Relaxed structures: MgHgSe2

In MgHgSe2, one Se atom in 16 (next to 1 Hg and 3 Mg) was replaced by Cl, Sb or I. All runs used one cell of 32 atoms, in which the atoms and the lattice relaxed.

Cl substituting for Se (next to 1 Hg and 3 Mg) in MgHgSe2 (Pmn21), 1 in 16, relaxed in r2SCAN:
32
Lattice="0 8.5603 6.0639 0 -8.6024 6.1232 8.6473 -0.021 6.0935" pbc="T T T"
Mg 2.163 -1.028 3.049
Se 0 -1.007 4.453
Se 4.349 -0.953 4.455
Se 0 -5.425 4.598
Se 0 3.117 4.556
Hg 4.249 -3.127 6.05
Mg 0 1.007 6.048
Mg 0 -7.481 6.108
Hg 0 -3.177 6.056
Mg 4.313 1.036 6.098
Hg 0 4.871 6.486
Se 2.146 -7.658 7.499
Se 6.501 0.923 7.469
Se 2.141 0.963 7.506
Se 2.124 -3.182 7.698
Se 6.389 -3.19 7.71
Se 2.259 5.392 7.681
Hg 2.201 -5.465 9.109
Mg 2.183 -1.039 9.091
Mg 6.485 -1.049 9.143
Hg 2.219 3.122 9.148
Hg 6.446 3.116 9.08
Hg 6.428 -5.459 9.177
Cl 0 -0.829 10.439
Se 4.298 -0.974 10.548
Se 4.347 3.141 10.734
Se 4.301 -5.44 10.764
Hg 4.398 -3.148 12.143
Mg 4.334 1.015 12.192
Se 6.506 0.942 13.599
Se 6.524 -3.203 13.792
Mg 6.464 -1.06 15.185

Cl substituting for Se (next to 1 Hg and 3 Mg) in MgHgSe2 (Pmn21), 1 in 16, relaxed in PBEsol:
32
Lattice="0 8.4986 6.0292 0 -8.5419 6.0903 8.6218 -0.0216 6.0598" pbc="T T T"
Mg 2.157 -1.029 3.041
Se 0 -1.014 4.444
Se 4.341 -0.962 4.441
Se 0 3.122 4.507
Se 0 -5.365 4.562
Hg 0 -3.153 6.043
Hg 4.249 -3.108 6.021
Mg 0 1.02 6.008
Mg 0 -7.421 6.07
Mg 4.301 1.038 6.067
Hg 0 4.845 6.446
Se 6.482 0.928 7.44
Se 2.139 -7.592 7.471
Se 2.132 0.969 7.47
Se 2.128 -3.18 7.636
Se 2.251 5.336 7.627
Se 6.371 -3.184 7.657
Mg 2.17 -1.043 9.04
Hg 6.426 3.091 9.035
Hg 2.196 -5.429 9.065
Hg 6.418 -5.424 9.131
Mg 6.465 -1.051 9.1
Hg 2.203 3.096 9.101
Cl 0 -0.843 10.389
Se 4.281 -0.983 10.5
Se 4.291 -5.389 10.685
Se 4.331 3.131 10.655
Hg 4.373 -3.13 12.081
Mg 4.321 1.016 12.127
Se 6.489 0.947 13.53
Se 6.494 -3.202 13.695
Mg 6.452 -1.065 15.1

Sb substituting for Se (next to 1 Hg and 3 Mg) in MgHgSe2 (Pmn21), 1 in 16, relaxed in r2SCAN:
32
Lattice="0 8.5099 6.0647 0 -8.5704 6.15 8.6655 -0.0302 6.1073" pbc="T T T"
Mg 2.137 -1.098 3.074
Se 4.249 -1.052 4.537
Se 0 -1.016 4.513
Se 0 -5.424 4.646
Se 0 3.118 4.669
Hg 0 5.601 5.932
Hg 0 -3.168 6.097
Mg 0 0.99 6.135
Mg 4.376 1.024 6.065
Hg 4.388 -3.216 6.172
Mg 0 -7.381 6.316
Se 2.223 0.964 7.471
Se 2.186 -7.613 7.629
Se 6.48 0.927 7.587
Se 2.166 -3.248 7.686
Se 6.549 -3.236 7.704
Se 2.116 5.305 7.661
Mg 2.411 -1.064 9.052
Hg 2.171 3.08 9.114
Hg 6.495 -5.46 9.156
Hg 2.133 -5.448 9.245
Mg 6.529 -1.128 9.182
Hg 6.533 3.092 9.203
Sb 0 -0.919 10.4
Se 4.416 -1.083 10.645
Se 4.349 -5.442 10.745
Se 4.317 3.098 10.703
Mg 4.289 0.994 12.172
Hg 4.278 -3.246 12.28
Se 6.443 0.934 13.578
Se 6.5 -3.278 13.794
Mg 6.255 -1.095 15.159

Sb substituting for Se (next to 1 Hg and 3 Mg) in MgHgSe2 (Pmn21), 1 in 16, relaxed in PBEsol:
32
Lattice="0 8.4915 6.0306 0 -8.5347 6.0914 8.6211 -0.0216 6.061" pbc="T T T"
Mg 2.124 -1.107 3.038
Se 4.225 -1.055 4.517
Se 0 -1.009 4.484
Se 0 -5.357 4.588
Se 0 3.122 4.628
Hg 0 5.561 5.876
Mg 4.354 1.042 6.013
Hg 4.347 -3.194 6.132
Hg 0 -3.139 6.051
Mg 0 0.998 6.096
Mg 0 -7.325 6.244
Se 2.211 0.981 7.435
Se 6.443 0.945 7.539
Se 2.178 -7.568 7.57
Se 2.148 -3.248 7.622
Se 6.52 -3.232 7.612
Se 2.101 5.281 7.582
Mg 2.393 -1.07 8.985
Hg 6.465 -5.429 9.085
Mg 6.497 -1.128 9.099
Hg 2.157 3.085 9.054
Hg 6.496 3.08 9.138
Hg 2.125 -5.433 9.168
Sb 0 -0.877 10.351
Se 4.327 -5.382 10.646
Se 4.396 -1.076 10.578
Se 4.295 3.131 10.616
Mg 4.267 1.021 12.074
Hg 4.274 -3.215 12.193
Se 6.41 0.96 13.496
Se 6.473 -3.27 13.683
Mg 6.228 -1.092 15.046

I substituting for Se (next to 1 Hg and 3 Mg) in MgHgSe2 (Pmn21), 1 in 16, relaxed in r2SCAN:
32
Lattice="0 8.5988 6.1203 0 -8.6133 6.1407 8.7132 -0.0072 6.1305" pbc="T T T"
Mg 2.154 -1.026 3.058
Se 0 -0.982 4.473
Se 4.323 -0.945 4.483
Se 0 -5.39 4.619
Se 0 3.133 4.608
Hg 0 -3.134 6.097
Hg 4.339 -3.142 6.065
Mg 0 1.015 6.092
Mg 4.36 1.069 6.116
Mg 0 -7.32 6.285
Hg 0 4.875 6.564
Se 2.179 1.005 7.519
Se 2.194 -7.623 7.569
Se 6.519 0.983 7.558
Se 2.179 -3.206 7.674
Se 6.446 -3.192 7.764
Se 2.267 5.414 7.753
Mg 2.396 -1.049 9.015
Hg 6.492 -5.478 9.232
Hg 2.212 -5.428 9.192
Mg 6.559 -1.033 9.189
Hg 2.222 3.128 9.222
Hg 6.501 3.178 9.181
I 0 -1.041 10.645
Se 4.39 -0.952 10.613
Se 4.343 -5.427 10.795
Se 4.37 3.179 10.785
Hg 4.374 -3.149 12.195
Mg 4.353 1.062 12.247
Se 6.534 0.998 13.649
Se 6.534 -3.213 13.805
Mg 6.317 -1.056 15.145

I substituting for Se (next to 1 Hg and 3 Mg) in MgHgSe2 (Pmn21), 1 in 16, relaxed in PBEsol:
32
Lattice="0 8.5409 6.0815 0 -8.5553 6.1018 8.6811 -0.0072 6.0917" pbc="T T T"
Mg 2.146 -1.034 3.047
Se 0 -0.987 4.465
Se 4.308 -0.958 4.473
Se 0 -5.336 4.569
Se 0 3.129 4.553
Hg 4.321 -3.125 6.045
Hg 0 -3.12 6.065
Mg 0 1.028 6.058
Mg 4.342 1.073 6.078
Mg 0 -7.255 6.244
Hg 0 4.895 6.469
Se 2.188 -7.567 7.531
Se 2.17 1.016 7.485
Se 6.493 0.981 7.521
Se 2.166 -3.208 7.616
Se 6.43 -3.186 7.695
Se 2.252 5.362 7.685
Mg 2.388 -1.053 8.958
Hg 2.206 -5.405 9.137
Mg 6.535 -1.041 9.139
Hg 6.475 3.143 9.127
Hg 6.471 -5.433 9.173
Hg 2.211 3.115 9.162
I 0 -1.046 10.592
Se 4.374 -0.965 10.564
Se 4.329 -5.372 10.711
Se 4.352 3.176 10.701
Hg 4.36 -3.132 12.137
Mg 4.339 1.066 12.169
Se 6.511 1.008 13.576
Se 6.515 -3.216 13.708
Mg 6.293 -1.06 15.05
